Relaxed structures: Ta2Nb3N5

Films of Ta2Nb3N5 with (010) faces were cut to different thicknesses. Each has the bulk's composition, and bare surfaces. Indices refer to the conventional cell of the ordered crystal (Amm2). On the hexagonal axes of the simpler crystal in which Nb and Ta aren't told apart, (010) is of the type {11-20}. The in-plane lattice was held at the bulk's, and all atoms relaxed.

Ta2Nb3N5 (Amm2), relaxed in PBE (VASP):
{"group": "Amm2", "cell": {"a": 2.889, "b": 14.786, "c": 5.121}, "sites": [["N", "2a", 0, 0, 0.0676], ["N", "4d", 0, 0.101, 0.5689], ["N", "4d", 0, 0.2011, 0.064], ["Nb", "2b", 0.5, 0, 0.7354], ["Nb", "4e", 0.5, 0.0999, 0.2336], ["Ta", "4e", 0.5, 0.1999, 0.732]]}

The (010) surface of Ta2Nb3N5 (Amm2), 7.4 Å film, relaxed in PBE (VASP):
10
Lattice="5.1211 0 0 0 2.8894 0 0 0 18.9478" pbc="T T F"
Ta 3.81 1.445 6.616
N 2.357 0 6.67
N 4.785 0 7.948
Nb 1.364 1.445 7.971
N 2.183 0 9.474
Nb 3.912 1.445 9.474
N 4.785 0 11
Nb 1.364 1.445 10.977
N 2.357 0 12.278
Ta 3.81 1.445 12.332

The (010) surface of Ta2Nb3N5 (Amm2), 14.8 Å film, relaxed in PBE (VASP):
20
Lattice="5.1211 0 0 0 2.8894 0 0 0 26.3404" pbc="T T F"
Ta 3.821 1.445 6.614
N 2.363 0 6.661
N 4.788 0 7.96
Nb 1.373 1.445 7.964
N 2.198 0 9.477
Nb 3.913 1.445 9.476
Nb 1.354 1.445 10.945
N 4.762 0 10.968
N 2.228 0 12.444
Ta 3.926 1.445 12.433
N 4.788 0 13.896
Ta 1.366 1.445 13.908
N 2.201 0 15.373
Nb 3.914 1.445 15.395
N 4.759 0 16.863
Nb 1.353 1.445 16.864
N 2.228 0 18.381
Nb 3.934 1.445 18.377
N 4.923 0 19.679
Ta 1.26 1.445 19.726

The (010) surface of Ta2Nb3N5 (Amm2), 22.2 Å film, relaxed in PBE (VASP):
30
Lattice="5.1211 0 0 0 2.8894 0 0 0 33.733" pbc="T T F"
Ta 3.823 1.445 6.612
N 2.364 0 6.66
N 4.792 0 7.957
Nb 1.376 1.445 7.963
N 2.202 0 9.477
Nb 3.916 1.445 9.475
Nb 1.357 1.445 10.944
N 4.764 0 10.966
N 2.23 0 12.444
Ta 3.928 1.445 12.431
N 4.788 0 13.892
Ta 1.368 1.445 13.909
N 2.202 0 15.373
Nb 3.919 1.445 15.39
N 4.77 0 16.866
Nb 1.35 1.445 16.866
Nb 3.919 1.445 18.343
N 2.202 0 18.36
N 4.788 0 19.841
Ta 1.368 1.445 19.824
N 2.23 0 21.289
Ta 3.928 1.445 21.302
N 4.764 0 22.767
Nb 1.357 1.445 22.789
N 2.202 0 24.256
Nb 3.916 1.445 24.258
N 4.792 0 25.776
Nb 1.376 1.445 25.77
N 2.364 0 27.073
Ta 3.823 1.445 27.121
